Relaxed structures: Al3As2Sb

In Al3As2Sb, one Al atom in 15 (next to 4 As) was replaced by Zn or Ge. All runs used one cell of 30 atoms, in which the atoms and the lattice relaxed.

Zn substituting for Al (next to 4 As) in Al3As2Sb (I-4m2), 1 in 15, relaxed in PBEsol (VASP):
{"group": "I-4", "cell": {"a": 9.176, "c": 17.713}, "sites": [["Al", "4e", 0, 0, 0.3432], ["Al", "8g", 0.0974, 0.2997, 0.8441], ["Al", "8g", 0.1, 0.3012, 0.5012], ["Al", "8g", 0.1031, 0.2986, 0.1559], ["As", "4f", 0, 0.5, 0.0788], ["As", "8g", 0.0997, 0.8005, 0.9224], ["As", "8g", 0.1017, 0.8005, 0.5785], ["Sb", "2d", 0, 0.5, 0.75], ["Sb", "8g", 0.099, 0.8, 0.2491], ["Zn", "2a", 0, 0, 0]]}

Ge substituting for Al (next to 4 As) in Al3As2Sb (I-4m2), 1 in 15, spin-polarized, relaxed in PBEsol (VASP):
{"group": "I-4", "cell": {"a": 9.273, "c": 17.541}, "sites": [["Al", "4e", 0, 0, 0.3426], ["Al", "8g", 0.0974, 0.2998, 0.4999], ["Al", "8g", 0.1001, 0.3011, 0.1582], ["Al", "8g", 0.1017, 0.301, 0.842], ["As", "4f", 0, 0.5, 0.0788], ["As", "8g", 0.1013, 0.8011, 0.5785], ["As", "8g", 0.1024, 0.7941, 0.9192], ["Ge", "2a", 0, 0, 0], ["Sb", "2d", 0, 0.5, 0.75], ["Sb", "8g", 0.0996, 0.8006, 0.2499]]}
